Crystal record: Ti5Cr (P4/mmm)

This crystal was modelled from Ta5Mo (P4/mmm) by replacing Mo by Cr, then replacing Ta by Ti.

Structure relaxed by r2SCAN in our DFT code. Relaxed separately: the hybrid HSE06 (our DFT code) and PBEsol (our DFT code).

Computing times, on virtual CPUs of a shared Intel Xeon server
Method | k-points | One run
r2SCAN (our DFT code) | 11×11×4 | 72 s on 1 CPU
PBEsol (our DFT code) | 11×11×4 | 48 s on 1 CPU
mBEEF (VASP) | 11×11×4 | not given
r2SCAN+rVV10 (our DFT code) | 11×11×4 | 44 s on 1 CPU
HSE06 (our DFT code) | 9×9×3 | 2 min on 2 CPUs
One run is the wall time to compute the 6-atom cell from scratch, at fixed geometry with those k-points, plus any analysis of its bands, orbitals and charges, which differs between methods.

The properties listed below are for a state with no moment on Cr. HSE06 tends to make a metal's bands too wide and its moments too large, so a GGA is often nearer to measurement. The density of states is a broadened average over interpolated bands, and can be 20% or more from the value at the Fermi level itself.

data_Ti5Cr
_symmetry_space_group_name_H-M 'P4/mmm'
_symmetry_Int_Tables_number 123
_cell_length_a 3.037
_cell_length_b 3.037
_cell_length_c 10.538
_cell_angle_alpha 90
_cell_angle_beta 90
_cell_angle_gamma 90
loop_
_atom_site_label
_atom_site_fract_x
_atom_site_fract_y
_atom_site_fract_z
Cr1 0.5 0.5 0.5
Ti1 0 0 0
Ti2 0 0 0.3647
Ti3 0.5 0.5 0.1797

At 0 K, r2SCAN finds no imaginary vibration at the zone centre, though HSE06 finds it unstable, with imaginary vibration at the zone centre (down to 140i cm⁻¹). In r2SCAN it is unstable against its elements.

Property | r2SCAN | HSE06 | PBEsol
Formation energy (eV/atom) | 0.124 | 0.272 | 0.061
Volume per atom (Å³) | 16.20 | 16.29 | 15.63
Bulk modulus (GPa) | n/a | n/a | 125
Density of states at E_F (states/eV per atom) | 1.64 | 1.05 | 1.72
Shear modulus (GPa) | n/a | n/a | 29
Debye temperature from elasticity (K) | n/a | n/a | 319

It has no band gap in r2SCAN, and the states at the Fermi level are mainly Ti d. It has none in HSE06 either. The machine-learned potential PET-OMat-S disagrees on the Debye temperature from elasticity, giving 219 K.